Relaxed structures: Sn3HfSSe7

A uniaxial stress strained Sn3HfSSe7 along [010]. Positive strain is tensile. Indices refer to the conventional cell of the ordered crystal (Cm). The atoms and the rest of the lattice relaxed, so that the only stress is the imposed one.

Sn3HfSSe7 (Cm), relaxed in optB88-vdW (CP2K):
{"group": "Cm", "cell": {"a": 25.259, "b": 3.851, "c": 6.811, "beta": 103.78}, "sites": [["Hf", "2a", 0.4893, 0.5, 0.0057], ["S", "2a", 0.4369, 0, 0.0836], ["Se", "2a", 0.0618, 0, 0.3803], ["Se", "2a", 0.0631, 0.5, 0.9291], ["Se", "2a", 0.1847, 0, 0.8486], ["Se", "2a", 0.1848, 0.5, 0.3517], ["Se", "2a", 0.3164, 0.5, 0.1338], ["Se", "2a", 0.3166, 0, 0.6317], ["Se", "2a", 0.4364, 0.5, 0.6053], ["Sn", "2a", 0.0087, 0.5, 0.5468], ["Sn", "2a", 0.2506, 0, 0.2405], ["Sn", "2a", 0.2508, 0.5, 0.743]]}

Sn3HfSSe7 (Cm), -0.5% uniaxial strain along [010], relaxed in r2SCAN+rVV10 (our DFT code):
{"group": "Cm", "cell": {"a": 25.596, "b": 3.764, "c": 6.623, "beta": 103.94}, "sites": [["Hf", "2a", 0.4937, 0.5, 0.0015], ["S", "2a", 0.4412, 0, 0.1073], ["Se", "2a", 0.0611, 0.5, 0.9094], ["Se", "2a", 0.0619, 0, 0.3896], ["Se", "2a", 0.1866, 0, 0.8538], ["Se", "2a", 0.1868, 0.5, 0.3538], ["Se", "2a", 0.3143, 0, 0.6388], ["Se", "2a", 0.3145, 0.5, 0.138], ["Se", "2a", 0.4359, 0.5, 0.6004], ["Sn", "2a", 0.0027, 0.5, 0.5153], ["Sn", "2a", 0.2504, 0.5, 0.7468], ["Sn", "2a", 0.2508, 0, 0.2455]]}

Sn3HfSSe7 (Cm), -0.5% uniaxial strain along [010], relaxed in rVV10 (our DFT code):
{"group": "Cm", "cell": {"a": 25.076, "b": 3.845, "c": 6.815, "beta": 104.42}, "sites": [["Hf", "2a", 0.4909, 0.5, 0.0037], ["S", "2a", 0.438, 0, 0.0968], ["Se", "2a", 0.0637, 0.5, 0.9218], ["Se", "2a", 0.0643, 0, 0.383], ["Se", "2a", 0.1834, 0, 0.8485], ["Se", "2a", 0.1836, 0.5, 0.3503], ["Se", "2a", 0.3171, 0, 0.6366], ["Se", "2a", 0.3171, 0.5, 0.1378], ["Se", "2a", 0.4346, 0.5, 0.603], ["Sn", "2a", 0.0066, 0.5, 0.5315], ["Sn", "2a", 0.2503, 0.5, 0.7449], ["Sn", "2a", 0.2504, 0, 0.2421]]}

Sn3HfSSe7 (Cm), +0.5% uniaxial strain along [010], relaxed in r2SCAN+rVV10 (our DFT code):
{"group": "Cm", "cell": {"a": 25.503, "b": 3.802, "c": 6.607, "beta": 103.78}, "sites": [["Hf", "2a", 0.4939, 0.5, 0.0018], ["S", "2a", 0.4414, 0, 0.1077], ["Se", "2a", 0.061, 0.5, 0.9087], ["Se", "2a", 0.062, 0, 0.3896], ["Se", "2a", 0.1866, 0, 0.8542], ["Se", "2a", 0.1868, 0.5, 0.3541], ["Se", "2a", 0.3143, 0, 0.6387], ["Se", "2a", 0.3145, 0.5, 0.1378], ["Se", "2a", 0.4359, 0.5, 0.601], ["Sn", "2a", 0.0024, 0.5, 0.514], ["Sn", "2a", 0.2503, 0.5, 0.7469], ["Sn", "2a", 0.2508, 0, 0.2456]]}

Sn3HfSSe7 (Cm), +0.5% uniaxial strain along [010], relaxed in rVV10 (our DFT code):
{"group": "Cm", "cell": {"a": 24.958, "b": 3.884, "c": 6.799, "beta": 104.28}, "sites": [["Hf", "2a", 0.4911, 0.5, 0.004], ["S", "2a", 0.4384, 0, 0.098], ["Se", "2a", 0.0637, 0.5, 0.9207], ["Se", "2a", 0.0646, 0, 0.3831], ["Se", "2a", 0.1833, 0, 0.8488], ["Se", "2a", 0.1835, 0.5, 0.3506], ["Se", "2a", 0.3171, 0, 0.6367], ["Se", "2a", 0.3171, 0.5, 0.1378], ["Se", "2a", 0.4344, 0.5, 0.6038], ["Sn", "2a", 0.0062, 0.5, 0.5293], ["Sn", "2a", 0.2503, 0.5, 0.7451], ["Sn", "2a", 0.2504, 0, 0.2422]]}

Sn3HfSSe7 (Cm), +1% uniaxial strain along [010], relaxed in r2SCAN+rVV10 (our DFT code):
{"group": "Cm", "cell": {"a": 25.455, "b": 3.821, "c": 6.599, "beta": 103.71}, "sites": [["Hf", "2a", 0.4939, 0.5, 0.002], ["S", "2a", 0.4415, 0, 0.1079], ["Se", "2a", 0.061, 0.5, 0.9083], ["Se", "2a", 0.0621, 0, 0.3896], ["Se", "2a", 0.1866, 0, 0.8544], ["Se", "2a", 0.1868, 0.5, 0.3542], ["Se", "2a", 0.3143, 0, 0.6386], ["Se", "2a", 0.3145, 0.5, 0.1377], ["Se", "2a", 0.4359, 0.5, 0.6012], ["Sn", "2a", 0.0023, 0.5, 0.5134], ["Sn", "2a", 0.2503, 0.5, 0.7469], ["Sn", "2a", 0.2508, 0, 0.2456]]}

Sn3HfSSe7 (Cm), +1% uniaxial strain along [010], relaxed in rVV10 (our DFT code):
{"group": "Cm", "cell": {"a": 24.898, "b": 3.903, "c": 6.79, "beta": 104.22}, "sites": [["Hf", "2a", 0.4912, 0.5, 0.0041], ["S", "2a", 0.4386, 0, 0.0986], ["Se", "2a", 0.0636, 0.5, 0.9201], ["Se", "2a", 0.0647, 0, 0.3831], ["Se", "2a", 0.1832, 0, 0.849], ["Se", "2a", 0.1834, 0.5, 0.3507], ["Se", "2a", 0.3172, 0, 0.6368], ["Se", "2a", 0.3172, 0.5, 0.1378], ["Se", "2a", 0.4343, 0.5, 0.6042], ["Sn", "2a", 0.006, 0.5, 0.5281], ["Sn", "2a", 0.2502, 0.5, 0.7451], ["Sn", "2a", 0.2504, 0, 0.2423]]}

Sn3HfSSe7 (Cm), +1% uniaxial strain along [010], relaxed in optB88-vdW (CP2K):
{"group": "Cm", "cell": {"a": 25.127, "b": 3.89, "c": 6.796, "beta": 103.61}, "sites": [["Hf", "2a", 0.4893, 0.5, 0.0057], ["S", "2a", 0.4372, 0, 0.0845], ["Se", "2a", 0.062, 0, 0.3799], ["Se", "2a", 0.0632, 0.5, 0.9283], ["Se", "2a", 0.1846, 0, 0.8491], ["Se", "2a", 0.1846, 0.5, 0.3522], ["Se", "2a", 0.3165, 0.5, 0.1337], ["Se", "2a", 0.3167, 0, 0.6315], ["Se", "2a", 0.4362, 0.5, 0.606], ["Sn", "2a", 0.0085, 0.5, 0.5453], ["Sn", "2a", 0.2505, 0, 0.2406], ["Sn", "2a", 0.2507, 0.5, 0.7433]]}

Sn3HfSSe7 (Cm), +1% uniaxial strain along [010], other dimensions held, relaxed in r2SCAN+rVV10 (our DFT code):
{"group": "Cm", "cell": {"a": 25.551, "b": 3.821, "c": 6.615, "beta": 103.86}, "sites": [["Hf", "2a", 0.4939, 0.5, 0.0022], ["S", "2a", 0.4417, 0, 0.1077], ["Se", "2a", 0.0608, 0.5, 0.9091], ["Se", "2a", 0.0618, 0, 0.3901], ["Se", "2a", 0.1868, 0, 0.8537], ["Se", "2a", 0.187, 0.5, 0.3537], ["Se", "2a", 0.3141, 0, 0.6385], ["Se", "2a", 0.3142, 0.5, 0.1377], ["Se", "2a", 0.4361, 0.5, 0.6012], ["Sn", "2a", 0.0025, 0.5, 0.5144], ["Sn", "2a", 0.2503, 0.5, 0.7465], ["Sn", "2a", 0.2507, 0, 0.2452]]}

Sn3HfSSe7 (Cm), +1% uniaxial strain along [010], other dimensions held, relaxed in rVV10 (our DFT code):
{"group": "Cm", "cell": {"a": 25.017, "b": 3.903, "c": 6.807, "beta": 104.37}, "sites": [["Hf", "2a", 0.491, 0.5, 0.0041], ["S", "2a", 0.4386, 0, 0.0971], ["Se", "2a", 0.0634, 0.5, 0.9211], ["Se", "2a", 0.0643, 0, 0.3832], ["Se", "2a", 0.1835, 0, 0.8486], ["Se", "2a", 0.1837, 0.5, 0.3504], ["Se", "2a", 0.3169, 0.5, 0.138], ["Se", "2a", 0.3169, 0, 0.6368], ["Se", "2a", 0.4347, 0.5, 0.6037], ["Sn", "2a", 0.0063, 0.5, 0.5297], ["Sn", "2a", 0.2503, 0.5, 0.745], ["Sn", "2a", 0.2503, 0, 0.2422]]}
